Relaxed structures: Al2S3

In Al2S3, one S atom in 18 (site 2 of 3) was replaced by P, Cl or As. All runs used one cell of 30 atoms, in which the atoms and the lattice relaxed.

Al2S3 (P61), relaxed in PBE:
{"group": "P6_1", "cell": {"a": 6.625, "c": 17.324}, "sites": [["Al", "6a", 0.0077, 0.3545, 0.3831], ["Al", "6a", 0.0107, 0.3069, 0.0172], ["S", "6a", 0.0099, 0.6611, 0.0149], ["S", "6a", 0.0389, 0.709, 0.3748], ["S", "6a", 0.05, 0.3495, 0.1608]]}

P substituting for S (site 2 of 3) in Al2S3 (P61), 1 in 18, spin-polarized, relaxed in PBE:
30
Lattice="6.64 0.0184 -0.0294 -3.3041 5.7263 -0.0283 -0.0765 -0.1294 17.4321" pbc="T T T"
Al -0.929 1.787 0.095
S -2.091 3.832 0.187
P 1.378 5.554 0.742
Al 2.364 0.026 0.783
S -0.928 1.932 2.839
S 2.256 0.027 3.092
Al 1.303 5.708 3.296
S 2.433 3.728 3.673
Al 1.115 1.892 3.777
S 4.402 0.182 5.753
S 1.025 1.878 6.071
Al 2.211 3.911 6.109
S -2.15 3.952 6.551
Al 5.463 1.942 6.669
S 1.957 3.913 8.601
S 5.403 1.856 8.954
Al 4.232 3.892 8.984
S 2.017 0.132 9.438
Al 4.263 -0.038 9.572
S 4.127 3.68 11.479
S 1.015 5.621 11.828
Al -1.332 5.606 11.878
S 0.83 1.842 12.313
Al 2.1 3.698 12.443
S -1.184 5.398 14.378
S 2.2 3.71 14.73
Al 1.037 1.667 14.794
S 5.385 1.643 15.079
Al -2.222 3.656 15.344
S 1.271 1.704 17.289

Cl substituting for S (site 2 of 3) in Al2S3 (P61), 1 in 18, relaxed in PBE:
30
Lattice="6.6524 0.0416 -0.0184 -3.2902 5.7085 -0.0044 -0.0492 -0.041 17.5128" pbc="T T T"
Al -0.784 1.796 0.168
S -2.119 3.769 0.208
Cl 1.185 5.501 0.414
Al -1.013 5.649 0.827
S -0.85 1.873 2.759
S 2.357 0.127 3.11
Al 4.614 0.18 3.628
S 2.417 3.884 3.654
Al 1.163 2.003 3.772
S 4.388 0.315 5.912
S 1.047 1.963 6.059
Al 2.235 3.987 6.212
S -2.14 4.039 6.593
Al -1.127 2.045 6.777
S 1.958 3.957 8.666
S 5.434 1.933 9.024
Al 4.244 3.963 9.078
S 2.019 0.193 9.491
Al 4.265 0.039 9.627
S 4.142 3.715 11.543
S 1.037 5.653 11.905
Al -1.313 5.611 11.957
S 0.836 1.866 12.396
Al 2.113 3.727 12.51
S -1.126 5.367 14.458
Al 1.105 1.671 14.834
S 2.255 3.716 14.792
S 5.478 1.679 15.267
Al 4.452 3.686 15.402
S 1.466 1.759 17.366

As substituting for S (site 2 of 3) in Al2S3 (P61), 1 in 18, spin-polarized, relaxed in PBE:
30
Lattice="6.6463 0.0171 -0.0518 -3.3085 5.7268 -0.0259 -0.1354 -0.157 17.5382" pbc="T T T"
S -2.055 3.827 0.154
As 1.476 5.442 0.689
Al 2.389 0.043 0.766
S -0.989 1.894 2.902
S 2.225 0.042 3.084
Al 4.545 -0.005 3.439
S 2.356 3.724 3.731
Al 1.051 1.872 3.83
S 4.334 0.159 5.84
S 0.978 1.846 6.129
Al 2.158 3.884 6.168
S -2.204 3.93 6.615
Al 5.425 1.923 6.716
S 1.923 3.894 8.657
S 5.375 1.841 9.001
Al 4.2 3.875 9.031
S 1.989 0.116 9.492
Al 4.235 -0.053 9.623
S 4.103 3.672 11.525
Al -1.359 5.597 11.938
S 0.988 5.609 11.881
S 0.813 1.833 12.367
Al 2.079 3.689 12.495
S -1.209 5.397 14.442
S 2.179 3.707 14.784
Al 1.02 1.664 14.856
S 5.364 1.649 15.072
Al -2.248 3.661 15.418
S 1.229 1.687 17.353
Al -1.055 1.627 17.514
